Y6Al2CrN3 (C2/m)

This crystal was derived from Y2InN (R-3m) by replacing In by Cr, then replacing 66.7% of the Cr by Al in an ordered pattern.

How was it computed?
The DFT code relaxed the cell in r2SCAN, with the DFT code's soft PAW datasets, plane waves to 500 eV, Gaussian smearing of 0.1 eV. A copy was also relaxed with the hybrid HSE06 and PBEsol.

Computing times, on virtual CPUs of a shared AMD EPYC server
Method | k-points | One run
r2SCAN | 6×6×4 | 2.8 min on 1 CPU
PBEsol | 6×6×4 | 2 min on 1 CPU
r2SCAN (second run) | 6×6×4 | 1.8 min on 1 CPU
HSE06 | 6×6×4 | 2.8 min on 8 CPUs
HSEsol | 6×6×4 | 2.9 min on 8 CPUs
PBEsol+DMFT (w2dynamics) | 6×6×4 | not given
One run is the wall time to compute the 12-atom cell from scratch, at fixed geometry with those k-points, plus any analysis of its bands, orbitals and charges, which differs between methods. DMFT's k-points and times are for primitive cells, which can have fewer atoms, and one run covers its bands and all the iterations of its loop.

A machine-learned potential finds that this structure, once disturbed, distorts and gains at least 6 meV per atom. r2SCAN tends to overstate a metal's moments. HSE06 tends to make a metal's bands too wide and its moments too large, so a GGA is often nearer to measurement. Bulk Y6Al2CrN3 was computed with parallel spins. At its relaxed geometry under PBEsol, the lower of two antiparallel starts ends about 45 meV per magnetic atom lower, so the moment, gap and stability given are not the ground state's.

Where are the atoms?
The crystal is monoclinic (C2/m). Its primitive cell in POSCAR format:
Y6Al2CrN3
1.0
-5.2285 3.0198 -0.0071
-0.0022 -6.04 0.004
1.7517 -1.0109 7.6804
N Y Al Cr
3 6 2 1
Direct
0.4974 0.9948 0.5
0.836 0.6719 0.5
0.1667 0.3333 0.5
0.8943 0.3333 0.6728
0.2235 0.9962 0.6791
0.5606 0.6705 0.6791
0.7727 0.9962 0.3209
0.1099 0.6705 0.3209
0.439 0.3333 0.3272
0.0092 0.0184 0
0.3242 0.6483 0
0.6667 0.3333 0

What is known of its stability?
At 0 K, r2SCAN finds it unstable in this magnetic order.

What does the calculation predict?
Property | r2SCAN | HSE06 | PBEsol
Formation energy (eV/atom) | −0.940 | −0.913 | −0.831
Spin moment per atom (μB) | 0.39 | 0.40 | 0.34
Volume per atom (Å³) | 20.21 | 20.20 | 19.42
Bulk modulus (GPa) | n/a | n/a | 82

It has no band gap in r2SCAN, and the states at the Fermi level are mainly Y d. It has none in HSE06 or HSEsol either. Dynamical mean-field theory (PBEsol+DMFT in w2dynamics; U = 5.7 eV and J = 0.7 eV on Cr d; a static U of 6 eV on N p) describes the paramagnet at 600 K. Such results depend on U and J, and some true Mott insulators stay metals. The paramagnet is a metal whose carriers scatter off the localised d electrons of Cr, so no mass enhancement is given. It has unscreened d moments of up to 4.6 μB.